Relaxed structures: La2MnZnN

One point defect at a time was put into La2MnZnN: N vacancy; La vacancy. The perfect cell has 30 atoms. Its lattice was held, and the atoms relaxed.

A neutral N vacancy in La2MnZnN (P4/mmm), 30-atom cell, spin-polarized, relaxed in r2SCAN:
{"group": "I4/mmm", "cell": {"a": 7.48, "c": 22.881}, "sites": [["La", "8h", 0.2419, 0.2419, 0.5], ["La", "16m", 0.2498, 0.2498, 0.3336], ["Mn", "4e", 0, 0, 0.0845], ["Mn", "4e", 0, 0, 0.2507], ["Mn", "4e", 0, 0, 0.4159], ["N", "2b", 0, 0, 0.5], ["N", "4e", 0, 0, 0.168], ["N", "4e", 0, 0, 0.3336], ["Zn", "4d", 0, 0.5, 0.25], ["Zn", "8g", 0, 0.5, 0.0826]]}

A neutral N vacancy in La2MnZnN (P4/mmm), 30-atom cell, spin-polarized, relaxed in PBEsol:
{"group": "I4/mmm", "cell": {"a": 7.351, "c": 22.215}, "sites": [["La", "8h", 0.2442, 0.2442, 0.5], ["La", "16m", 0.2492, 0.2492, 0.3333], ["Mn", "4e", 0, 0, 0.0834], ["Mn", "4e", 0, 0, 0.2497], ["Mn", "4e", 0, 0, 0.4163], ["N", "2b", 0, 0, 0.5], ["N", "4e", 0, 0, 0.1664], ["N", "4e", 0, 0, 0.3331], ["Zn", "4d", 0, 0.5, 0.25], ["Zn", "8g", 0, 0.5, 0.0828]]}

A neutral La vacancy in La2MnZnN (P4/mmm), 30-atom cell, spin-polarized, relaxed in r2SCAN:
{"group": "Fmmm", "cell": {"a": 10.578, "b": 10.578, "c": 22.881}, "sites": [["La", "4b", 0, 0, 0.5], ["La", "8e", 0.25, 0.25, 0], ["La", "8i", 0, 0, 0.165], ["La", "8i", 0, 0, 0.3344], ["La", "16j", 0.25, 0.25, 0.1672], ["Mn", "8d", 0.25, 0, 0.25], ["Mn", "16n", 0.2461, 0, 0.0821], ["N", "8g", 0.2381, 0, 0.5], ["N", "16n", 0.2486, 0, 0.1663], ["Zn", "8c", 0, 0.25, 0.25], ["Zn", "16m", 0, 0.246, 0.0832]]}

A neutral La vacancy in La2MnZnN (P4/mmm), 30-atom cell, spin-polarized, relaxed in PBEsol:
{"group": "Fmmm", "cell": {"a": 10.396, "b": 10.396, "c": 22.215}, "sites": [["La", "4b", 0, 0, 0.5], ["La", "8e", 0.25, 0.25, 0], ["La", "8i", 0, 0, 0.1646], ["La", "8i", 0, 0, 0.3353], ["La", "16j", 0.25, 0.25, 0.1669], ["Mn", "8d", 0.25, 0, 0.25], ["Mn", "16n", 0.2477, 0, 0.0823], ["N", "8g", 0.2449, 0, 0.5], ["N", "16n", 0.2493, 0, 0.1665], ["Zn", "8c", 0, 0.25, 0.25], ["Zn", "16m", 0, 0.2414, 0.0803]]}
